Relaxed structures: NbVMo8Si6

One point defect at a time was put into NbVMo8Si6: Si vacancy (next to 8 Mo and 2 Si); Si vacancy (next to 8 Mo, 1 Nb and 1 V); Nb-on-Mo antisite. The perfect cell has 32 atoms. Its lattice was held, and the atoms relaxed.

NbVMo8Si6 (C2), relaxed in r2SCAN:
{"group": "C2", "cell": {"a": 10.817, "b": 9.657, "c": 4.872, "beta": 116.77}, "sites": [["Mo", "4c", 0.0758, 0.7243, 0.8255], ["Mo", "4c", 0.0758, 0.2757, 0.3263], ["Mo", "4c", 0.2243, 0.5758, 0.4739], ["Mo", "4c", 0.2243, 0.4242, 0.9748], ["Nb", "2b", 0, 0, 0.5], ["Si", "2a", 0, 0.5, 0], ["Si", "2b", 0, 0.5, 0.5], ["Si", "4c", 0.1673, 0.1673, 0.9309], ["Si", "4c", 0.1673, 0.8327, 0.4039], ["V", "2a", 0, 0, 0]]}

NbVMo8Si6 (C2), relaxed in PBEsol:
{"group": "C2", "cell": {"a": 10.772, "b": 9.621, "c": 4.845, "beta": 116.73}, "sites": [["Mo", "4c", 0.0759, 0.7247, 0.8256], ["Mo", "4c", 0.0759, 0.2753, 0.3265], ["Mo", "4c", 0.2247, 0.5759, 0.4743], ["Mo", "4c", 0.2247, 0.4241, 0.9752], ["Nb", "2b", 0, 0, 0.5], ["Si", "2a", 0, 0.5, 0], ["Si", "2b", 0, 0.5, 0.5], ["Si", "4c", 0.1673, 0.1673, 0.9305], ["Si", "4c", 0.1673, 0.8327, 0.4042], ["V", "2a", 0, 0, 0]]}

A neutral Si vacancy (next to 8 Mo and 2 Si) in NbVMo8Si6 (C2), 32-atom cell, relaxed in r2SCAN:
{"group": "C2", "cell": {"a": 10.817, "b": 9.657, "c": 9.744, "beta": 116.77}, "sites": [["Mo", "4c", 0.0738, 0.7243, 0.6578], ["Mo", "4c", 0.0748, 0.724, 0.1634], ["Mo", "4c", 0.0748, 0.2759, 0.9124], ["Mo", "4c", 0.075, 0.274, 0.4147], ["Mo", "4c", 0.2237, 0.5752, 0.9864], ["Mo", "4c", 0.2246, 0.4255, 0.2377], ["Mo", "4c", 0.2257, 0.4261, 0.7362], ["Mo", "4c", 0.2259, 0.5743, 0.4902], ["Nb", "2a", 0, 0.0007, 0], ["Nb", "2b", 0, 0.9991, 0.5], ["Si", "2a", 0, 0.5001, 0], ["Si", "4c", 0.0001, 0.4996, 0.7392], ["Si", "4c", 0.1678, 0.832, 0.9519], ["Si", "4c", 0.1681, 0.1694, 0.7138], ["Si", "4c", 0.1682, 0.8317, 0.4515], ["Si", "4c", 0.1683, 0.168, 0.2177], ["V", "4c", 0.0014, 0.0002, 0.7506]]}

A neutral Si vacancy (next to 8 Mo and 2 Si) in NbVMo8Si6 (C2), 32-atom cell, relaxed in PBEsol:
{"group": "C2", "cell": {"a": 10.772, "b": 9.621, "c": 9.69, "beta": 116.73}, "sites": [["Mo", "4c", 0.0742, 0.7246, 0.658], ["Mo", "4c", 0.0748, 0.7241, 0.1635], ["Mo", "4c", 0.0749, 0.2758, 0.9123], ["Mo", "4c", 0.0749, 0.2742, 0.415], ["Mo", "4c", 0.2239, 0.5751, 0.9862], ["Mo", "4c", 0.2245, 0.4254, 0.238], ["Mo", "4c", 0.2258, 0.4257, 0.736], ["Mo", "4c", 0.2258, 0.5744, 0.4903], ["Nb", "2a", 0, 0.0005, 0], ["Nb", "2b", 0, 0.9993, 0.5], ["Si", "2a", 0, 0.5001, 0], ["Si", "4c", 0.0002, 0.4997, 0.7376], ["Si", "4c", 0.1679, 0.832, 0.952], ["Si", "4c", 0.1681, 0.1692, 0.7139], ["Si", "4c", 0.1681, 0.1679, 0.2173], ["Si", "4c", 0.1681, 0.8317, 0.4521], ["V", "4c", 0.0014, 0.0002, 0.7506]]}

A neutral Si vacancy (next to 8 Mo, 1 Nb and 1 V) in NbVMo8Si6 (C2), 32-atom cell, relaxed in r2SCAN:
31
Lattice="-4.8287 4.8287 2.436 4.8287 4.8287 2.436 0 0 -9.7442" pbc="T T T"
Nb 0.104 0.106 -7.354
Si -0.012 4.823 -7.309
Mo 0.734 2.676 -6.084
Mo -2.197 4.11 -6.088
Mo 2.172 5.554 -6.098
Mo -0.793 7.042 -6.095
Si -1.607 1.623 -6.037
V 0 0.001 -4.892
Si -0.014 4.84 -4.87
Mo -0.722 2.665 -3.652
Mo 2.185 4.106 -3.652
Mo 0.74 6.999 -3.661
Si -1.58 8.071 -3.706
Mo -2.164 5.562 -3.644
Si 0.002 4.827 -2.43
Si 3.18 3.186 -1.26
Si -3.214 6.442 -1.278
Mo 0.686 2.635 -1.208
Mo -2.173 4.091 -1.223
Mo 2.166 5.541 -1.204
Mo -0.728 7.015 -1.217
Si 1.618 8.037 -1.168
Si -0.001 4.812 0.002
Nb 4.822 4.823 -0.006
Mo -0.733 2.628 1.216
Mo 2.203 4.003 1.215
Mo -2.189 5.524 1.225
Mo 0.707 7 1.227
Si 3.181 6.419 1.284
V -4.764 4.89 2.447
Si 1.604 8.026 3.721

A neutral Si vacancy (next to 8 Mo, 1 Nb and 1 V) in NbVMo8Si6 (C2), 32-atom cell, relaxed in PBEsol:
31
Lattice="-4.8105 4.8105 2.4224 4.8105 4.8105 2.4224 0 0 -9.6897" pbc="T T T"
Nb 0.103 0.108 -7.314
Si -0.012 4.803 -7.268
Mo 0.738 2.662 -6.051
Mo -2.193 4.105 -6.053
Mo 2.165 5.529 -6.064
Mo -0.802 7.007 -6.061
Si -1.601 1.625 -6.006
V 0 0.003 -4.866
Si -0.014 4.82 -4.843
Si -1.572 8.043 -3.68
Mo -0.72 2.65 -3.63
Si -3.198 3.2 -3.586
Mo 2.181 4.092 -3.632
Mo -2.158 5.548 -3.625
Mo 0.734 6.974 -3.64
Si 0.003 4.807 -2.416
Si 3.171 3.177 -1.258
Si -3.2 6.418 -1.267
Mo 0.69 2.618 -1.198
Mo -2.166 4.074 -1.216
Mo 2.162 5.523 -1.198
Mo -0.725 6.99 -1.211
Si -0.001 4.794 0.003
Nb 4.805 4.804 -0.006
Mo -0.723 2.617 1.209
Mo 2.188 3.978 1.207
Mo -2.185 5.509 1.22
Mo 0.703 6.976 1.221
Si 3.167 6.39 1.277
V -4.744 4.871 2.434
Si 1.598 7.992 3.698

A neutral Nb-on-Mo antisite in NbVMo8Si6 (C2), 32-atom cell, relaxed in r2SCAN:
32
Lattice="-4.8287 4.8287 2.436 4.8287 4.8287 2.436 0 0 -9.7442" pbc="T T T"
Si -3.206 6.447 -6.151
Mo 0.758 2.672 -6.085
Mo -2.178 4.09 -6.086
Nb 2.169 5.567 -6.081
Mo -0.7 6.987 -6.097
Si -1.6 1.617 -6.015
Nb -4.826 4.829 -4.867
Si -0.029 4.816 -4.861
Mo -0.729 2.655 -3.653
Mo -2.182 5.552 -3.651
Si -1.595 8.019 -3.726
Mo 2.16 4.098 -3.646
Mo 0.734 6.989 -3.646
Si -0.006 4.825 -2.432
Si 3.211 3.221 -1.283
Si -3.208 6.444 -1.282
Si -1.61 1.62 -1.174
Mo 0.736 2.661 -1.225
Mo -2.172 4.096 -1.218
Mo 2.16 5.561 -1.217
Mo -0.727 6.991 -1.214
Si 1.617 8.034 -1.153
V -0.009 0.009 0
Si -0.003 4.825 -0.006
Nb 4.824 4.83 -0.007
V 0.004 9.652 0.002
Mo -0.735 2.674 1.217
Mo 2.159 4.093 1.204
Mo -2.164 5.577 1.215
Mo 0.728 6.988 1.214
Si -3.215 3.263 1.287
Si -0.021 4.815 2.428

A neutral Nb-on-Mo antisite in NbVMo8Si6 (C2), 32-atom cell, relaxed in PBEsol:
32
Lattice="-4.8105 4.8105 2.4224 4.8105 4.8105 2.4224 0 0 -9.6897" pbc="T T T"
Mo 0.752 2.658 -6.052
Mo -2.173 4.074 -6.052
Si -3.194 6.422 -6.115
Mo -0.701 6.965 -6.062
Si -1.595 1.61 -5.983
Nb 2.162 5.546 -6.048
Nb -4.808 4.811 -4.841
Si -0.027 4.799 -4.834
Si -1.591 7.989 -3.702
Mo -0.728 2.643 -3.632
Mo 2.156 4.081 -3.626
Mo -2.175 5.532 -3.631
Mo 0.732 6.967 -3.626
Si -0.005 4.807 -2.419
Si 3.199 3.208 -1.274
Si -3.196 6.42 -1.273
Si -1.605 1.613 -1.168
Mo 0.734 2.647 -1.219
Mo -2.167 4.08 -1.211
Mo 2.156 5.54 -1.21
Mo -0.725 6.969 -1.208
Si 1.611 8.005 -1.148
V -0.008 0.008 0
Si -0.003 4.808 -0.005
Nb 4.806 4.812 -0.007
V 0.004 9.616 0.002
Mo -0.731 2.661 1.21
Mo 2.155 4.076 1.198
Mo -2.16 5.556 1.208
Mo 0.726 6.965 1.208
Si -3.202 3.247 1.277
Si -0.02 4.799 2.415
